Relaxed structures: ScPO4

In ScPO4, a fraction x of the P atoms was replaced by As. Every composition used one cell of 12 atoms with 2 of these sites, and the atoms and the lattice relaxed.

Sc2AsPO8 (I-4m2), relaxed in PBEsol (Quantum ESPRESSO):
{"group": "I-4m2", "cell": {"a": 6.656, "c": 5.932}, "sites": [["As", "2d", 0, 0.5, 0.75], ["O", "8i", 0, 0.1789, 0.3337], ["O", "8i", 0, 0.3117, 0.94], ["P", "2b", 0, 0, 0.5], ["Sc", "2a", 0, 0, 0], ["Sc", "2c", 0, 0.5, 0.25]]}

ScAsO4 (I41/amd), relaxed in PBEsol (Quantum ESPRESSO):
{"group": "I4_1/amd", "origin": 2, "cell": {"a": 6.717, "c": 6.101}, "sites": [["As", "4a", 0, 0.25, 0.875], ["O", "16h", 0, 0.0631, 0.6889], ["Sc", "4b", 0, 0.25, 0.375]]}

ScAsO4 (I41/amd), relaxed in LDA (GPAW):
{"group": "I4_1/amd", "origin": 2, "cell": {"a": 6.654, "c": 6.078}, "sites": [["As", "4a", 0, 0.25, 0.875], ["O", "16h", 0, 0.0617, 0.6869], ["Sc", "4b", 0, 0.25, 0.375]]}
